Relaxed structures from a DFT study of Fe on Si's site in Si (Fd-3m)

They can include metastable forms and reference structures, such as a clean host or a free molecule. Learned potentials proposed many of the starting structures, and made any amorphous part.

A periodic cell (FeSi53, charge -2), relaxed in r2SCAN:
54
Lattice="8.1665 -8.1665 0 8.1665 0 8.1665 0 -8.1665 8.1665" pbc="T T T"
Si 7.671 -6.331 1.837
Si 1.838 -0.49 1.836
Si 4.766 -3.399 2.005
Si 8.874 -10.152 3.334
Si 6.178 -7.458 3.334
Si 3.416 -4.75 3.402
Si 7.481 -8.851 4.727
Si 4.791 -6.134 4.73
Si 10.21 -6.122 4.731
Si 2.031 -3.379 4.732
Si 7.503 -3.414 4.745
Si 4.747 -0.665 4.741
Si 6.136 -10.199 6.128
Si 11.568 -10.208 6.114
Si 8.845 -7.488 6.106
Si 6.126 -4.763 6.115
Si 8.903 -12.924 6.167
Si 3.418 -7.429 6.164
Si 7.491 -11.571 7.482
Si 4.766 -8.843 7.481
Si 10.205 -8.846 7.479
Si 7.488 -6.128 7.479
Si 12.928 -6.127 7.482
Si 4.764 -3.402 7.471
Si 10.204 -3.401 7.484
Si 2.111 -6.069 7.616
Si 7.449 -0.703 7.694
Fe 8.864 -15.633 8.554
Si 6.172 -12.979 8.849
Si 3.355 -10.159 8.848
Si 11.627 -12.874 8.867
Si 14.232 -10.267 8.872
Si 8.852 -10.209 8.861
Si 6.125 -7.481 8.861
Si 11.567 -7.491 8.86
Si 8.841 -4.765 8.86
Si 10.217 -11.564 10.229
Si 12.918 -8.86 10.231
Si 7.491 -8.843 10.222
Si 4.77 -6.115 10.229
Si 10.204 -6.129 10.223
Si 7.474 -3.413 10.231
Si 11.51 -15.681 11.503
Si 8.819 -12.99 11.503
Si 14.31 -12.954 11.621
Si 6.115 -10.218 11.574
Si 11.544 -10.191 11.621
Si 8.847 -7.486 11.614
Si 12.929 -11.571 12.946
Si 10.197 -8.83 13.007
Si 7.5 -6.139 13.008
Si 11.555 -12.942 14.296
Si 14.296 -15.703 14.353
Si 8.797 -10.193 14.357

A periodic cell (FeSi53, charge -2, atomic moments summing to 1.7 μB), relaxed in r2SCAN:
54
Lattice="8.1665 -8.1665 0 8.1665 0 8.1665 0 -8.1665 8.1665" pbc="T T T"
Si 7.62 -6.264 2.021
Si 4.763 -3.403 2.002
Si 1.91 -0.538 2.022
Si 8.86 -10.18 3.399
Si 6.148 -7.474 3.402
Si 3.412 -4.754 3.4
Si 7.493 -3.407 4.749
Si 4.759 -0.675 4.749
Si 7.477 -8.855 4.773
Si 4.769 -6.131 4.75
Si 10.221 -6.112 4.776
Si 2.035 -3.398 4.75
Si 8.883 -12.939 6.125
Si 6.12 -10.214 6.146
Si 11.578 -10.217 6.123
Si 3.396 -7.451 6.123
Si 8.848 -7.485 6.133
Si 6.115 -4.755 6.123
Si 7.495 -11.592 7.479
Si 10.215 -8.852 7.486
Si 4.743 -8.838 7.477
Si 2.002 -6.172 7.52
Si 7.481 -6.118 7.486
Si 12.953 -6.133 7.476
Si 4.765 -3.402 7.503
Si 10.2 -3.377 7.478
Si 7.526 -0.63 7.519
Fe 8.847 -15.653 8.795
Si 11.553 -12.949 8.8
Si 14.31 -10.187 8.801
Si 6.184 -12.992 8.865
Si 8.851 -10.222 8.852
Si 3.343 -10.146 8.866
Si 6.112 -7.482 8.852
Si 11.583 -7.488 8.852
Si 8.844 -4.748 8.852
Si 10.218 -11.595 10.202
Si 12.957 -8.852 10.202
Si 7.484 -8.849 10.202
Si 4.74 -6.114 10.202
Si 10.211 -6.121 10.202
Si 7.481 -3.372 10.201
Si 11.548 -15.658 11.569
Si 8.84 -12.957 11.566
Si 14.297 -12.93 11.559
Si 6.115 -10.218 11.565
Si 11.567 -10.204 11.56
Si 8.847 -7.486 11.573
Si 12.932 -11.567 12.923
Si 10.212 -8.848 12.936
Si 7.485 -6.12 12.935
Si 14.297 -15.685 14.286
Si 11.577 -12.92 14.313
Si 8.813 -10.198 14.289

A periodic cell (FeSi53, charge -2, atomic moments summing to 3.1 μB), relaxed in r2SCAN:
54
Lattice="8.1665 -8.1665 0 8.1665 0 8.1665 0 -8.1665 8.1665" pbc="T T T"
Si 7.514 -6.128 2.004
Si 4.765 -3.404 2.037
Si 2.028 -0.674 2.017
Si 8.884 -10.21 3.398
Si 6.148 -7.459 3.381
Si 3.409 -4.768 3.419
Si 7.494 -8.848 4.733
Si 10.206 -6.117 4.736
Si 4.764 -6.151 4.765
Si 2.029 -3.417 4.772
Si 7.497 -3.393 4.769
Si 4.763 -0.659 4.765
Si 8.879 -12.949 6.145
Si 6.133 -10.204 6.114
Si 11.577 -10.215 6.124
Si 3.387 -7.463 6.146
Si 8.849 -7.484 6.112
Si 6.115 -4.76 6.123
Si 7.487 -11.579 7.471
Si 4.757 -8.851 7.473
Si 10.21 -8.847 7.478
Si 1.988 -6.187 7.533
Si 7.487 -6.123 7.477
Si 12.938 -6.116 7.472
Si 4.761 -3.406 7.501
Si 10.208 -3.385 7.472
Si 7.526 -0.621 7.52
Si 11.544 -12.95 8.802
Si 8.845 -10.213 8.847
Si 14.312 -10.19 8.798
Si 6.116 -7.484 8.847
Si 11.579 -7.484 8.845
Si 8.85 -4.755 8.845
Fe 8.845 -15.671 8.898
Si 6.126 -12.927 8.862
Si 3.406 -10.21 8.865
Si 10.211 -11.586 10.196
Si 7.484 -8.845 10.206
Si 12.957 -8.847 10.192
Si 4.743 -6.118 10.196
Si 10.211 -6.123 10.205
Si 7.489 -3.378 10.193
Si 11.555 -15.673 11.555
Si 8.816 -12.927 11.562
Si 14.298 -12.929 11.551
Si 6.12 -10.205 11.583
Si 11.568 -10.199 11.552
Si 8.847 -7.484 11.58
Si 12.932 -11.565 12.91
Si 10.213 -8.851 12.937
Si 7.483 -6.115 12.937
Si 14.302 -15.669 14.305
Si 11.564 -12.925 14.283
Si 8.814 -10.189 14.306

A periodic cell (FeSi53), relaxed in r2SCAN:
54
Lattice="8.1665 -8.1665 0 8.1665 0 8.1665 0 -8.1665 8.1665" pbc="T T T"
Si 7.527 -6.148 2.012
Si 2.018 -0.639 2.011
Si 4.771 -3.395 2.063
Si 8.845 -10.197 3.406
Si 6.134 -7.484 3.405
Si 3.406 -4.76 3.42
Si 7.495 -8.835 4.767
Si 4.766 -6.117 4.781
Si 10.218 -6.117 4.767
Si 2.05 -3.4 4.783
Si 7.491 -3.388 4.78
Si 4.779 -0.672 4.781
Si 6.135 -10.197 6.127
Si 11.578 -10.199 6.138
Si 8.857 -7.476 6.132
Si 6.132 -4.756 6.139
Si 8.847 -12.943 6.153
Si 3.389 -7.481 6.152
Si 7.496 -11.555 7.484
Si 4.776 -8.835 7.483
Si 10.215 -8.837 7.493
Si 7.496 -6.118 7.493
Si 12.933 -6.115 7.486
Si 4.772 -3.393 7.493
Si 10.218 -3.4 7.487
Si 1.974 -6.192 7.567
Si 7.566 -0.6 7.558
Si 6.137 -12.923 8.834
Si 11.561 -12.939 8.837
Si 3.409 -10.196 8.834
Si 14.316 -10.184 8.837
Fe 8.851 -15.649 8.916
Si 8.855 -10.201 8.858
Si 6.131 -7.478 8.857
Si 11.578 -7.478 8.857
Si 8.855 -4.754 8.857
Si 10.225 -11.563 10.204
Si 7.498 -8.834 10.213
Si 12.944 -8.843 10.205
Si 4.77 -6.109 10.206
Si 10.215 -6.118 10.213
Si 7.489 -3.389 10.205
Si 11.577 -15.634 11.57
Si 8.869 -12.922 11.571
Si 14.299 -12.918 11.571
Si 6.138 -10.194 11.582
Si 11.581 -10.2 11.57
Si 8.857 -7.476 11.585
Si 12.94 -11.559 12.93
Si 10.223 -8.841 12.933
Si 7.491 -6.111 12.932
Si 14.318 -15.633 14.317
Si 11.578 -12.921 14.293
Si 8.869 -10.183 14.316

A periodic cell (FeSi53, atomic moments summing to 2 μB), relaxed in r2SCAN:
54
Lattice="8.1665 -8.1665 0 8.1665 0 8.1665 0 -8.1665 8.1665" pbc="T T T"
Si 7.475 -6.146 2.009
Si 4.765 -3.4 2.046
Si 2.026 -0.685 2.009
Si 8.842 -10.215 3.389
Si 6.113 -7.49 3.391
Si 3.401 -4.766 3.398
Si 7.489 -8.842 4.742
Si 10.204 -6.13 4.741
Si 4.764 -6.118 4.762
Si 2.048 -3.405 4.762
Si 7.481 -3.396 4.765
Si 4.768 -0.683 4.766
Si 8.866 -12.936 6.138
Si 6.132 -10.204 6.107
Si 11.571 -10.208 6.123
Si 3.401 -7.463 6.137
Si 8.847 -7.487 6.114
Si 6.124 -4.761 6.124
Si 7.499 -11.556 7.468
Si 4.78 -8.834 7.464
Si 10.207 -8.845 7.475
Si 2.048 -6.125 7.545
Si 7.488 -6.126 7.474
Si 12.912 -6.131 7.469
Si 4.768 -3.397 7.479
Si 10.201 -3.418 7.472
Si 7.493 -0.667 7.579
Si 6.124 -12.929 8.797
Si 11.589 -12.914 8.835
Si 3.406 -10.205 8.796
Si 8.851 -10.203 8.848
Si 14.274 -10.223 8.849
Si 6.13 -7.482 8.847
Si 11.562 -7.489 8.849
Si 8.843 -4.769 8.848
Fe 8.859 -15.638 8.862
Si 10.219 -11.563 10.196
Si 12.917 -8.856 10.204
Si 7.493 -8.839 10.203
Si 4.772 -6.115 10.199
Si 10.203 -6.128 10.205
Si 7.477 -3.412 10.204
Si 11.571 -15.648 11.547
Si 8.854 -12.932 11.545
Si 14.298 -12.939 11.581
Si 6.13 -10.201 11.565
Si 11.558 -10.204 11.581
Si 8.848 -7.485 11.582
Si 12.93 -11.569 12.921
Si 10.21 -8.836 12.949
Si 7.494 -6.126 12.949
Si 14.304 -15.657 14.314
Si 11.561 -12.936 14.271
Si 8.846 -10.192 14.314

A periodic cell (FeSi53, atomic moments summing to 3.3 μB), relaxed in r2SCAN:
54
Lattice="8.1665 -8.1665 0 8.1665 0 8.1665 0 -8.1665 8.1665" pbc="T T T"
Si 4.764 -3.402 2.048
Si 7.491 -6.128 2.108
Si 2.043 -0.671 2.109
Si 8.833 -10.217 3.416
Si 6.112 -7.498 3.418
Si 3.396 -4.769 3.397
Si 7.482 -8.85 4.776
Si 4.754 -6.121 4.765
Si 10.216 -6.118 4.779
Si 2.044 -3.412 4.765
Si 7.482 -3.394 4.765
Si 4.772 -0.684 4.765
Si 8.852 -12.941 6.115
Si 6.119 -10.213 6.131
Si 11.574 -10.214 6.121
Si 3.393 -7.478 6.114
Si 8.848 -7.485 6.13
Si 6.119 -4.759 6.121
Si 7.498 -11.573 7.473
Si 10.213 -8.85 7.478
Si 4.76 -8.833 7.473
Si 2.027 -6.142 7.487
Si 7.484 -6.119 7.478
Si 12.936 -6.135 7.473
Si 4.763 -3.403 7.488
Si 10.199 -3.396 7.474
Si 7.494 -0.668 7.477
Si 6.148 -12.952 8.823
Si 11.563 -12.938 8.817
Si 3.382 -10.184 8.823
Si 8.85 -10.21 8.843
Si 14.296 -10.202 8.817
Si 6.125 -7.483 8.843
Si 11.572 -7.487 8.842
Si 8.845 -4.759 8.843
Fe 8.841 -15.659 8.874
Si 10.216 -11.574 10.19
Si 7.49 -8.844 10.195
Si 12.939 -8.849 10.191
Si 4.76 -6.117 10.19
Si 10.206 -6.127 10.194
Si 7.483 -3.392 10.19
Si 11.586 -15.633 11.584
Si 8.868 -12.918 11.582
Si 14.289 -12.923 11.553
Si 6.131 -10.202 11.563
Si 11.576 -10.211 11.554
Si 8.847 -7.485 11.562
Si 12.932 -11.567 12.92
Si 10.215 -8.848 12.912
Si 7.483 -6.118 12.912
Si 14.299 -15.655 14.275
Si 11.578 -12.921 14.298
Si 8.847 -10.199 14.277

A periodic cell (FeSi53, charge -4), relaxed in r2SCAN:
54
Lattice="8.1665 -8.1665 0 8.1665 0 8.1665 0 -8.1665 8.1665" pbc="T T T"
Si 7.705 -6.371 1.872
Si 1.799 -0.453 1.871
Si 4.757 -3.409 1.984
Si 8.869 -10.14 3.35
Si 6.189 -7.466 3.352
Si 3.408 -4.758 3.401
Si 7.474 -8.861 4.739
Si 4.779 -6.137 4.72
Si 10.207 -6.124 4.74
Si 2.023 -3.39 4.722
Si 7.49 -3.421 4.721
Si 4.744 -0.68 4.719
Si 8.912 -12.952 6.143
Si 6.124 -10.211 6.142
Si 11.571 -10.222 6.112
Si 8.839 -7.494 6.122
Si 3.393 -7.42 6.137
Si 6.112 -4.761 6.113
Si 7.493 -11.599 7.473
Si 10.212 -8.871 7.462
Si 4.738 -8.842 7.471
Si 7.465 -6.119 7.464
Si 12.936 -6.145 7.472
Si 4.761 -3.404 7.482
Si 10.185 -3.391 7.475
Si 2.083 -6.098 7.582
Si 7.463 -0.686 7.624
Fe 8.857 -15.639 8.561
Si 14.256 -10.239 8.85
Si 6.19 -13.015 8.863
Si 11.602 -12.9 8.857
Si 8.851 -10.225 8.857
Si 3.32 -10.14 8.864
Si 6.109 -7.482 8.856
Si 11.568 -7.512 8.855
Si 8.823 -4.763 8.858
Si 10.21 -11.593 10.224
Si 7.479 -8.857 10.196
Si 12.934 -8.866 10.225
Si 4.742 -6.122 10.225
Si 10.199 -6.134 10.2
Si 7.469 -3.396 10.224
Si 11.489 -15.687 11.52
Si 8.811 -13.013 11.519
Si 14.305 -12.963 11.599
Si 6.105 -10.226 11.567
Si 11.535 -10.195 11.6
Si 8.837 -7.497 11.59
Si 12.922 -11.578 12.934
Si 10.192 -8.848 12.978
Si 7.483 -6.143 12.976
Si 14.29 -15.733 14.316
Si 11.553 -12.942 14.31
Si 8.767 -10.199 14.321

A periodic cell (FeSi53, charge -3, atomic moments summing to 0.9 μB), relaxed in r2SCAN:
54
Lattice="8.1665 -8.1665 0 8.1665 0 8.1665 0 -8.1665 8.1665" pbc="T T T"
Si 7.713 -6.367 1.89
Si 1.806 -0.443 1.89
Si 4.763 -3.403 1.979
Si 8.884 -10.141 3.355
Si 6.188 -7.451 3.357
Si 3.419 -4.746 3.401
Si 7.479 -8.854 4.745
Si 4.786 -6.132 4.73
Si 10.215 -6.117 4.749
Si 2.031 -3.382 4.732
Si 7.498 -3.419 4.734
Si 4.746 -0.67 4.733
Si 8.912 -12.93 6.147
Si 6.132 -10.204 6.147
Si 11.577 -10.218 6.119
Si 8.846 -7.487 6.122
Si 3.411 -7.423 6.141
Si 6.117 -4.755 6.12
Si 7.493 -11.595 7.483
Si 10.213 -8.852 7.486
Si 4.742 -8.841 7.482
Si 7.481 -6.119 7.487
Si 12.95 -6.132 7.481
Si 4.768 -3.399 7.502
Si 10.2 -3.379 7.483
Si 2.082 -6.099 7.568
Si 7.481 -0.672 7.612
Fe 8.866 -15.631 8.577
Si 11.596 -12.906 8.847
Si 14.275 -10.222 8.843
Si 6.202 -13.013 8.877
Si 8.848 -10.22 8.86
Si 3.321 -10.127 8.877
Si 6.114 -7.485 8.86
Si 11.58 -7.49 8.861
Si 8.843 -4.751 8.862
Si 10.213 -11.584 10.229
Si 12.944 -8.855 10.23
Si 7.487 -8.846 10.221
Si 4.751 -6.119 10.23
Si 10.206 -6.126 10.219
Si 7.478 -3.385 10.229
Si 11.505 -15.686 11.526
Si 8.811 -12.998 11.523
Si 14.307 -12.946 11.601
Si 6.105 -10.227 11.567
Si 11.551 -10.195 11.601
Si 8.847 -7.486 11.608
Si 12.93 -11.569 12.947
Si 10.2 -8.842 12.992
Si 7.49 -6.133 12.992
Si 14.289 -15.718 14.32
Si 11.562 -12.935 14.314
Si 8.779 -10.204 14.323

A periodic cell (FeSi53, charge -1, atomic moments summing to 1 μB), relaxed in r2SCAN:
54
Lattice="8.1665 -8.1665 0 8.1665 0 8.1665 0 -8.1665 8.1665" pbc="T T T"
Si 7.57 -6.228 1.94
Si 1.942 -0.591 1.939
Si 4.765 -3.4 2.028
Si 8.852 -10.185 3.367
Si 6.144 -7.479 3.369
Si 3.408 -4.758 3.404
Si 7.484 -8.847 4.742
Si 4.777 -6.129 4.747
Si 10.21 -6.124 4.743
Si 2.036 -3.391 4.748
Si 7.494 -3.407 4.755
Si 4.757 -0.673 4.754
Si 8.88 -12.933 6.15
Si 6.131 -10.203 6.121
Si 11.569 -10.208 6.119
Si 3.405 -7.451 6.147
Si 8.847 -7.486 6.115
Si 6.125 -4.762 6.119
Si 7.495 -11.566 7.474
Si 4.769 -8.838 7.473
Si 10.207 -8.846 7.479
Si 7.487 -6.125 7.478
Si 12.925 -6.129 7.475
Si 4.765 -3.4 7.475
Si 10.203 -3.407 7.476
Si 2.057 -6.118 7.576
Si 7.485 -0.673 7.616
Fe 8.856 -15.642 8.753
Si 6.145 -12.951 8.828
Si 11.596 -12.904 8.838
Si 3.383 -10.186 8.827
Si 14.264 -10.235 8.846
Si 8.85 -10.208 8.854
Si 6.126 -7.482 8.854
Si 11.567 -7.488 8.854
Si 8.844 -4.765 8.854
Si 10.22 -11.568 10.207
Si 12.925 -8.859 10.21
Si 7.49 -8.843 10.213
Si 4.765 -6.113 10.207
Si 10.205 -6.127 10.214
Si 7.474 -3.407 10.21
Si 11.545 -15.658 11.533
Si 8.843 -12.957 11.532
Si 14.302 -12.943 11.59
Si 6.122 -10.211 11.573
Si 11.555 -10.198 11.59
Si 8.847 -7.486 11.594
Si 12.931 -11.569 12.928
Si 10.206 -8.837 12.967
Si 7.494 -6.128 12.968
Si 14.302 -15.676 14.325
Si 11.563 -12.935 14.286
Si 8.825 -10.193 14.328

A periodic cell (FeSi53, charge -1, atomic moments summing to 2.5 μB), relaxed in r2SCAN:
54
Lattice="8.1665 -8.1665 0 8.1665 0 8.1665 0 -8.1665 8.1665" pbc="T T T"
Si 4.764 -3.402 2.028
Si 7.587 -6.207 2.061
Si 1.946 -0.588 2.066
Si 8.846 -10.202 3.414
Si 6.145 -7.496 3.401
Si 3.407 -4.765 3.4
Si 4.771 -6.133 4.748
Si 4.756 -0.673 4.748
Si 7.479 -8.859 4.782
Si 10.22 -6.109 4.788
Si 2.043 -3.406 4.755
Si 7.485 -3.402 4.753
Si 8.875 -12.939 6.12
Si 6.119 -10.217 6.15
Si 11.575 -10.213 6.119
Si 3.396 -7.465 6.115
Si 8.847 -7.485 6.134
Si 6.118 -4.761 6.118
Si 7.5 -11.589 7.479
Si 10.214 -8.852 7.482
Si 4.746 -8.836 7.478
Si 2.036 -6.143 7.502
Si 7.482 -6.118 7.483
Si 12.948 -6.132 7.478
Si 4.763 -3.404 7.488
Si 10.197 -3.379 7.48
Si 7.482 -0.667 7.489
Fe 8.84 -15.663 8.794
Si 11.566 -12.933 8.811
Si 8.847 -10.214 8.848
Si 14.294 -10.206 8.811
Si 6.118 -7.483 8.847
Si 11.578 -7.488 8.847
Si 8.847 -4.755 8.848
Si 6.171 -12.975 8.854
Si 3.356 -10.159 8.856
Si 10.215 -11.582 10.195
Si 12.946 -8.854 10.196
Si 7.487 -8.844 10.202
Si 4.754 -6.114 10.195
Si 10.209 -6.125 10.2
Si 7.484 -3.384 10.196
Si 11.554 -15.635 11.57
Si 8.857 -12.935 11.58
Si 14.293 -12.922 11.559
Si 6.121 -10.207 11.566
Si 11.572 -10.21 11.559
Si 8.848 -7.484 11.572
Si 12.933 -11.565 12.927
Si 10.213 -8.851 12.925
Si 7.486 -6.116 12.925
Si 14.294 -15.667 14.276
Si 11.58 -12.915 14.315
Si 8.824 -10.201 14.281

A periodic cell (FeSi53, charge -1, atomic moments summing to 3.8 μB), relaxed in r2SCAN:
54
Lattice="8.1665 -8.1665 0 8.1665 0 8.1665 0 -8.1665 8.1665" pbc="T T T"
Si 4.764 -3.402 2.043
Si 7.467 -6.099 2.054
Si 2.066 -0.702 2.054
Si 8.863 -10.215 3.405
Si 6.119 -7.467 3.405
Si 3.4 -4.766 3.412
Si 7.491 -8.841 4.741
Si 10.208 -6.126 4.743
Si 4.751 -6.134 4.774
Si 2.033 -3.415 4.774
Si 7.493 -3.392 4.772
Si 4.774 -0.672 4.771
Si 8.854 -12.944 6.135
Si 6.13 -10.202 6.111
Si 11.574 -10.214 6.126
Si 3.388 -7.476 6.135
Si 8.848 -7.484 6.117
Si 6.118 -4.759 6.126
Si 7.483 -11.57 7.472
Si 4.761 -8.849 7.472
Si 10.21 -8.845 7.477
Si 2.006 -6.158 7.501
Si 7.487 -6.123 7.477
Si 12.937 -6.119 7.47
Si 4.762 -3.404 7.495
Si 10.214 -3.398 7.471
Si 7.514 -0.654 7.487
Si 6.12 -12.923 8.849
Si 11.554 -12.944 8.819
Si 3.41 -10.214 8.849
Si 8.845 -10.209 8.842
Si 14.304 -10.195 8.816
Si 6.122 -7.488 8.842
Si 11.575 -7.481 8.841
Si 8.851 -4.759 8.841
Fe 8.839 -15.661 8.92
Si 10.208 -11.578 10.193
Si 7.488 -8.845 10.201
Si 12.946 -8.84 10.191
Si 4.753 -6.125 10.192
Si 10.209 -6.123 10.2
Si 7.491 -3.388 10.191
Si 14.292 -12.927 11.548
Si 11.574 -10.205 11.548
Si 11.578 -15.665 11.571
Si 8.836 -12.921 11.572
Si 6.128 -10.204 11.577
Si 8.848 -7.484 11.572
Si 12.933 -11.566 12.91
Si 10.217 -8.851 12.92
Si 7.48 -6.116 12.921
Si 14.304 -15.659 14.295
Si 11.57 -12.93 14.277
Si 8.843 -10.196 14.295

A periodic cell (FeSi127, charge -2, atomic moments summing to 1.8 μB), relaxed in r2SCAN:
128
Lattice="10.8887 -10.8887 0 10.8887 0 10.8887 0 -10.8887 10.8887" pbc="T T T"
Si 10.335 -8.983 2.031
Si 7.515 -6.154 2.021
Si 4.735 -3.373 2.021
Si 1.916 -0.545 2.032
Si 11.581 -12.904 3.4
Si 8.867 -10.198 3.404
Si 6.135 -7.487 3.4
Si 3.402 -4.753 3.399
Si 10.199 -11.578 4.769
Si 7.491 -8.857 4.756
Si 12.942 -8.836 4.771
Si 4.766 -6.122 4.753
Si 10.219 -6.131 4.755
Si 2.032 -3.396 4.755
Si 7.484 -3.406 4.751
Si 4.76 -0.67 4.757
Si 11.578 -15.647 6.12
Si 8.846 -12.931 6.138
Si 14.293 -12.931 6.119
Si 6.13 -10.199 6.12
Si 11.57 -10.208 6.119
Si 3.405 -7.484 6.12
Si 8.846 -7.485 6.119
Si 6.125 -4.764 6.123
Si 10.207 -14.301 7.489
Si 7.477 -11.57 7.489
Si 12.93 -11.568 7.482
Si 4.764 -8.855 7.476
Si 10.21 -8.847 7.482
Si 15.663 -8.845 7.489
Si 2.033 -6.126 7.478
Si 7.488 -6.126 7.488
Si 12.933 -6.113 7.49
Si 4.762 -3.401 7.488
Si 10.216 -3.401 7.477
Si 7.485 -0.673 7.474
Si 14.291 -15.661 8.845
Si 11.573 -12.934 8.848
Si 17.021 -12.93 8.845
Si 3.393 -10.174 8.846
Si 8.843 -10.205 8.848
Si 14.296 -10.21 8.848
Si 6.117 -7.486 8.845
Si 11.567 -7.481 8.848
Si 8.847 -4.756 8.845
Si 11.605 -18.39 8.85
Si 8.856 -15.669 8.861
Si 6.111 -12.922 8.86
Si 10.22 -17.047 10.205
Si 7.483 -14.296 10.204
Si 12.929 -14.301 10.211
Si 4.734 -11.558 10.204
Si 10.207 -11.57 10.206
Si 15.662 -11.567 10.211
Si 2.014 -8.884 10.239
Si 18.405 -8.858 10.203
Si 7.478 -8.848 10.211
Si 12.932 -8.845 10.207
Si 4.763 -6.127 10.217
Si 10.211 -6.115 10.211
Si 15.657 -6.119 10.203
Si 7.488 -3.401 10.216
Si 12.919 -3.368 10.205
Si 10.236 -0.641 10.238
Fe 11.57 -21.097 11.51
Si 14.281 -18.388 11.531
Si 17.014 -15.652 11.548
Si 19.747 -12.916 11.53
Si 8.919 -18.45 11.592
Si 6.125 -15.652 11.577
Si 11.572 -15.675 11.57
Si 3.33 -12.855 11.593
Si 8.844 -12.934 11.571
Si 14.297 -12.935 11.568
Si 6.104 -10.206 11.57
Si 11.569 -10.208 11.57
Si 17.035 -10.21 11.571
Si 8.842 -7.48 11.568
Si 14.295 -7.481 11.571
Si 11.567 -4.741 11.57
Si 12.935 -17.043 12.925
Si 10.212 -14.302 12.922
Si 15.661 -14.299 12.928
Si 7.477 -11.566 12.922
Si 12.934 -11.572 12.928
Si 18.403 -11.572 12.926
Si 4.738 -8.842 12.927
Si 10.205 -8.844 12.928
Si 15.663 -8.849 12.922
Si 7.479 -6.115 12.927
Si 12.928 -6.114 12.922
Si 10.206 -3.371 12.925
Si 14.273 -21.105 14.293
Si 11.56 -18.401 14.288
Si 17.007 -18.38 14.281
Si 8.849 -15.664 14.287
Si 14.285 -15.661 14.281
Si 19.744 -15.641 14.28
Si 6.115 -12.929 14.288
Si 11.568 -12.936 14.289
Si 17.023 -12.923 14.281
Si 8.842 -10.21 14.289
Si 14.297 -10.206 14.289
Si 11.571 -7.48 14.289
Si 15.652 -17.014 15.65
Si 18.377 -14.288 15.65
Si 10.212 -11.566 15.65
Si 12.927 -8.85 15.65
Si 12.934 -14.296 15.651
Si 15.659 -11.57 15.651
Si 7.482 -8.844 15.651
Si 10.207 -6.118 15.651
Si 17.01 -21.104 17.009
Si 14.294 -18.371 17.027
Si 19.745 -18.381 17.017
Si 11.562 -15.657 17.009
Si 17.014 -15.652 17.014
Si 8.844 -12.933 17.006
Si 14.284 -12.921 17.017
Si 11.569 -10.208 17.023
Si 18.379 -17.016 18.373
Si 15.65 -14.287 18.373
Si 12.928 -11.566 18.39
Si 10.211 -8.849 18.39
Si 19.745 -21.131 19.732
Si 17.029 -18.381 19.748
Si 14.284 -15.635 19.749
Si 11.533 -12.914 19.737
